Relaxed structures: MgAg

In MgAg, a fraction x of the Mg atoms was replaced by Li. Every composition used one cell of 8 atoms with 4 of these sites, and the atoms and the lattice relaxed.

LiMgAg2 (P4/mmm), relaxed in PBE (VASP):
{"group": "P4/mmm", "cell": {"a": 4.509, "c": 3.438}, "sites": [["Ag", "2f", 0, 0.5, 0], ["Li", "1d", 0.5, 0.5, 0.5], ["Mg", "1b", 0, 0, 0.5]]}

LiMgAg2 (P4/mmm), relaxed in r2SCAN (GPAW):
{"group": "P4/mmm", "cell": {"a": 4.471, "c": 3.415}, "sites": [["Ag", "2f", 0, 0.5, 0], ["Li", "1d", 0.5, 0.5, 0.5], ["Mg", "1b", 0, 0, 0.5]]}
